Relaxed structures: CoPtNi2

Films of CoPtNi2 with (110) faces were cut to different thicknesses. Each has the bulk's composition, and bare surfaces. The in-plane lattice was held at the bulk's, and all atoms relaxed.

CoPtNi2 (P4mm), spin-polarized, relaxed in PBEsol:
{"group": "P4mm", "cell": {"a": 2.602, "c": 6.93}, "sites": [["Co", "1a", 0, 0, 0.0004], ["Ni", "1a", 0, 0, 0.4663], ["Ni", "1b", 0.5, 0.5, 0.2305], ["Pt", "1b", 0.5, 0.5, 0.7347]]}

The (110) surface of CoPtNi2 (P4mm), 3.7 Å film, spin-polarized, relaxed in PBEsol:
8
Lattice="6.93 0 0 0 3.6803 0 0 0 14.8401" pbc="T T F"
Pt 1.863 0 6.458
Ni 5.299 0 6.629
Co 0.055 1.84 6.647
Ni 3.65 1.84 6.585
Co 0.055 0 8.193
Ni 5.299 1.84 8.211
Ni 3.65 0 8.256
Pt 1.863 1.84 8.383

The (110) surface of CoPtNi2 (P4mm), 5.5 Å film, spin-polarized, relaxed in PBEsol:
12
Lattice="6.93 0 0 0 3.6803 0 0 0 16.6802" pbc="T T F"
Pt 1.841 0 6.433
Ni 3.701 1.84 6.603
Co 6.925 1.84 6.591
Ni 5.328 0 6.681
Co 0.057 0 8.34
Ni 3.642 0 8.34
Pt 1.836 1.84 8.34
Ni 5.339 1.84 8.34
Ni 5.328 0 9.999
Ni 3.701 1.84 10.077
Co 6.925 1.84 10.089
Pt 1.841 0 10.247

The (110) surface of CoPtNi2 (P4mm), 7.4 Å film, spin-polarized, relaxed in PBEsol:
16
Lattice="6.93 0 0 0 3.6803 0 0 0 18.5204" pbc="T T F"
Pt 1.858 0 6.429
Ni 3.734 1.84 6.624
Co 6.887 1.84 6.63
Ni 5.303 0 6.682
Co 0.038 0 8.282
Ni 3.662 0 8.345
Pt 1.84 1.84 8.308
Ni 5.341 1.84 8.409
Ni 5.341 0 10.111
Pt 1.84 0 10.213
Co 0.038 1.84 10.239
Ni 3.662 1.84 10.175
Ni 5.303 1.84 11.839
Ni 3.734 0 11.896
Co 6.887 0 11.89
Pt 1.858 1.84 12.092
